Relaxed structures: Ga4PAs2Sb

In Ga4PAs2Sb, one Sb atom in 4 was replaced by Ge or Sn. All runs used one cell of 32 atoms, in which the atoms and the lattice relaxed.

Ga4PAs2Sb (I-4), relaxed in PBEsol (VASP):
{"group": "I-4", "cell": {"a": 5.726, "c": 11.391}, "sites": [["As", "2b", 0, 0, 0.5], ["As", "2d", 0, 0.5, 0.75], ["Ga", "8g", 0.2312, 0.7549, 0.3684], ["P", "2c", 0, 0.5, 0.25], ["Sb", "2a", 0, 0, 0]]}

Ge substituting for Sb in Ga4PAs2Sb (I-4), 1 in 4, relaxed in PBEsol (VASP):
{"group": "I-4", "cell": {"a": 8.029, "c": 22.842}, "sites": [["As", "4e", 0, 0, 0.2508], ["As", "4f", 0, 0.5, 0.0009], ["As", "8g", 0.2473, 0.7507, 0.1238], ["Ga", "8g", 0.0065, 0.7622, 0.8163], ["Ga", "8g", 0.0069, 0.7606, 0.3171], ["Ga", "8g", 0.007, 0.2641, 0.5659], ["Ga", "8g", 0.0073, 0.246, 0.0616], ["Ge", "2a", 0, 0, 0], ["P", "8g", 0.2474, 0.2489, 0.124], ["Sb", "2b", 0, 0, 0.5], ["Sb", "2c", 0, 0.5, 0.25], ["Sb", "2d", 0, 0.5, 0.75]]}

Sn substituting for Sb in Ga4PAs2Sb (I-4), 1 in 4, spin-polarized, relaxed in PBEsol (VASP):
{"group": "I-4", "cell": {"a": 8.057, "c": 23.033}, "sites": [["As", "4e", 0, 0, 0.2484], ["As", "4f", 0, 0.5, 0.5], ["As", "8g", 0.2484, 0.2491, 0.3747], ["Ga", "8g", 0.0067, 0.7638, 0.3149], ["Ga", "8g", 0.0069, 0.7605, 0.8165], ["Ga", "8g", 0.0071, 0.2615, 0.5657], ["Ga", "8g", 0.0072, 0.2592, 0.0667], ["P", "8g", 0.2481, 0.7509, 0.3746], ["Sb", "2b", 0, 0, 0.5], ["Sb", "2c", 0, 0.5, 0.25], ["Sb", "2d", 0, 0.5, 0.75], ["Sn", "2a", 0, 0, 0]]}
